Relaxed structures: Ti2CN

A uniaxial stress strained Ti2CN along [100]. Positive strain is tensile. Indices refer to the conventional cell of the ordered crystal (P4/mmm). On the cubic axes of the simpler crystal in which C and N aren't told apart, [100] is of the type <110>. The atoms and the rest of the lattice relaxed, so that the only stress is the imposed one.

Ti2CN (P4/mmm), relaxed in revPBE (GPAW):
{"group": "P4/mmm", "cell": {"a": 3.049, "c": 4.313}, "sites": [["C", "1b", 0, 0, 0.5], ["N", "1c", 0.5, 0.5, 0], ["Ti", "1a", 0, 0, 0], ["Ti", "1d", 0.5, 0.5, 0.5]]}

Ti2CN (P4/mmm), -1.6% uniaxial strain along [100], relaxed in PBEsol (VASP):
{"group": "Pmmm", "cell": {"a": 2.955, "b": 3.017, "c": 4.258}, "sites": [["C", "1c", 0, 0, 0.5], ["N", "1f", 0.5, 0.5, 0], ["Ti", "1a", 0, 0, 0], ["Ti", "1h", 0.5, 0.5, 0.5]]}

Ti2CN (P4/mmm), -1.6% uniaxial strain along [100], relaxed in PBE (CP2K):
{"group": "Pmmm", "cell": {"a": 2.985, "b": 3.047, "c": 4.303}, "sites": [["C", "1c", 0, 0, 0.5], ["N", "1f", 0.5, 0.5, 0], ["Ti", "1a", 0, 0, 0], ["Ti", "1h", 0.5, 0.5, 0.5]]}

Ti2CN (P4/mmm), -0.8% uniaxial strain along [100], relaxed in PBEsol (VASP):
{"group": "Pmmm", "cell": {"a": 2.979, "b": 3.01, "c": 4.254}, "sites": [["C", "1c", 0, 0, 0.5], ["N", "1f", 0.5, 0.5, 0], ["Ti", "1a", 0, 0, 0], ["Ti", "1h", 0.5, 0.5, 0.5]]}

Ti2CN (P4/mmm), -0.8% uniaxial strain along [100], relaxed in PBE (CP2K):
{"group": "Pmmm", "cell": {"a": 3.01, "b": 3.04, "c": 4.298}, "sites": [["C", "1c", 0, 0, 0.5], ["N", "1f", 0.5, 0.5, 0], ["Ti", "1a", 0, 0, 0], ["Ti", "1h", 0.5, 0.5, 0.5]]}

Ti2CN (P4/mmm), +0.8% uniaxial strain along [100], relaxed in PBEsol (VASP):
{"group": "Pmmm", "cell": {"a": 2.997, "b": 3.027, "c": 4.244}, "sites": [["C", "1c", 0, 0, 0.5], ["N", "1f", 0.5, 0.5, 0], ["Ti", "1a", 0, 0, 0], ["Ti", "1h", 0.5, 0.5, 0.5]]}

Ti2CN (P4/mmm), +0.8% uniaxial strain along [100], relaxed in PBE (CP2K):
{"group": "Pmmm", "cell": {"a": 3.028, "b": 3.058, "c": 4.287}, "sites": [["C", "1c", 0, 0, 0.5], ["N", "1f", 0.5, 0.5, 0], ["Ti", "1a", 0, 0, 0], ["Ti", "1h", 0.5, 0.5, 0.5]]}

Ti2CN (P4/mmm), +1.6% uniaxial strain along [100], relaxed in PBEsol (VASP):
{"group": "Pmmm", "cell": {"a": 2.991, "b": 3.051, "c": 4.24}, "sites": [["C", "1c", 0, 0, 0.5], ["N", "1f", 0.5, 0.5, 0], ["Ti", "1a", 0, 0, 0], ["Ti", "1h", 0.5, 0.5, 0.5]]}

Ti2CN (P4/mmm), +1.6% uniaxial strain along [100], relaxed in revPBE (GPAW):
{"group": "Pmmm", "cell": {"a": 3.038, "b": 3.098, "c": 4.301}, "sites": [["C", "1c", 0, 0, 0.5], ["N", "1f", 0.5, 0.5, 0], ["Ti", "1a", 0, 0, 0], ["Ti", "1h", 0.5, 0.5, 0.5]]}

Ti2CN (P4/mmm), +1.6% uniaxial strain along [100], relaxed in r2SCAN (VASP):
{"group": "Pmmm", "cell": {"a": 3.017, "b": 3.076, "c": 4.273}, "sites": [["C", "1c", 0, 0, 0.5], ["N", "1f", 0.5, 0.5, 0], ["Ti", "1a", 0, 0, 0], ["Ti", "1h", 0.5, 0.5, 0.5]]}

Ti2CN (P4/mmm), +1.6% uniaxial strain along [100], relaxed in PBE (CP2K):
{"group": "Pmmm", "cell": {"a": 3.022, "b": 3.082, "c": 4.282}, "sites": [["C", "1c", 0, 0, 0.5], ["N", "1f", 0.5, 0.5, 0], ["Ti", "1a", 0, 0, 0], ["Ti", "1h", 0.5, 0.5, 0.5]]}

Ti2CN (P4/mmm), +1.6% uniaxial strain along [100], other dimensions held, relaxed in PBEsol (VASP):
{"group": "Pmmm", "cell": {"a": 3.003, "b": 3.051, "c": 4.249}, "sites": [["C", "1c", 0, 0, 0.5], ["N", "1f", 0.5, 0.5, 0], ["Ti", "1a", 0, 0, 0], ["Ti", "1h", 0.5, 0.5, 0.5]]}

Ti2CN (P4/mmm), +1.6% uniaxial strain along [100], other dimensions held, relaxed in PBE (CP2K):
{"group": "Pmmm", "cell": {"a": 3.034, "b": 3.082, "c": 4.293}, "sites": [["C", "1c", 0, 0, 0.5], ["N", "1f", 0.5, 0.5, 0], ["Ti", "1a", 0, 0, 0], ["Ti", "1h", 0.5, 0.5, 0.5]]}
